Tetragonal MgHfPd2 from first principles

The starting structure is a calculated one from the Open Quantum Materials Database.

PBEsol: plane-wave DFT (our DFT code), gave the structure
HSE06: hybrid DFT (our DFT code), relaxed for itself

Computing times, on virtual CPUs of a shared Intel Xeon server
Method | k-points | One run
PBEsol (our DFT code) | 12×12×6 | 93 s on 1 CPU
r2SCAN (our DFT code) | 12×12×6 | 2.6 min on 1 CPU
OFR2 (VASP) | 12×12×6 | not given
HSE06 (our DFT code) | 10×10×5 | 2.3 min on 4 CPUs
HSEsol (our DFT code) | 10×10×5 | 2.3 min on 4 CPUs
PBEsol+DMFT (w2dynamics) | 14×14×8 | not given
One run is the wall time to compute the 4-atom cell from scratch, at fixed geometry with those k-points, plus any analysis of its bands, orbitals and charges, which differs between methods. DMFT's k-points and times are for primitive cells, which can have fewer atoms, and one run covers its bands and all the iterations of its loop.

The plasma energy is the unscreened one, from the bands' slopes on the Fermi surface, which was sampled on a fine grid of its own, and not on the k-mesh. It is not the plasmon's energy, which is shifted by transitions between bands. Among metals that have been measured, Drude fits to optical data mostly come within 10% of such values for simple and noble metals. They are up to about 40% lower for transition metals and their compounds, and lower still for strongly correlated ones. The mean over directions is a root mean square. Spin-orbit coupling can matter with Hf: in tests on metals with 5d elements, it lowered the plasma energy by 5% typically and 17% at most. The product ρλ of resistivity and mean free path follows from the Fermi surface alone, which was sampled on a fine grid of its own, and not on the k-mesh. It assumes one mean free path λ for all electrons, and gives neither ρ nor λ by itself. The smaller it is, the less resistivity a thin film's or wire's surfaces add. As a guide to real films it is rough: among metals that have been measured, fits to resistivity against thickness match it for some, and are larger for most, at times tenfold. The mean over directions is a harmonic one. Spin-orbit coupling can matter with Hf: in tests on W and Pt, it raised ρλ by 10 to 25%. HSE06 tends to make a metal's bands too wide and its moments too large, so a GGA is often nearer to measurement.

The crystal is tetragonal (P4/mmm). Its primitive cell in JSON:
{"lattice_angstrom": [[3.2585, 0.0, 0.0], [0.0, 3.2585, 0.0], [0.0, 0.0, 6.438]], "species": ["Mg", "Pd", "Pd", "Hf"], "fractional": [[0.0, 0.0, 0.0], [0.5, 0.5, 0.2579], [0.5, 0.5, 0.7421], [0.0, 0.0, 0.5]]}

Property | PBEsol | HSE06
Formation energy (eV/atom) | −0.692 | −0.819
Volume per atom (Å³) | 17.09 | 17.54
Drude plasma energy (mean over directions), in eV | 5.83 | n/a
Resistivity times mean free path, ρλ (mean over directions), in 10⁻¹⁶ Ω m² | 9.36 | n/a

It has no band gap in PBEsol, and the states at the Fermi level are mainly Hf d and Pd d. It has none in HSE06 or HSEsol either. Dynamical mean-field theory (PBEsol+DMFT in w2dynamics; U = 5.1 eV and J = 0.7 eV on Pd d) describes the paramagnet at 600 K. Such results depend on U and J. The paramagnet is a Fermi liquid. It has a mass enhancement of 1.0 and no large unscreened d moment.

At 0 K, PBEsol finds an imaginary vibration in a supercell of 128 atoms, which may only come from too few k-points, though PBEsol in the program VASP finds no imaginary vibration at the zone centre.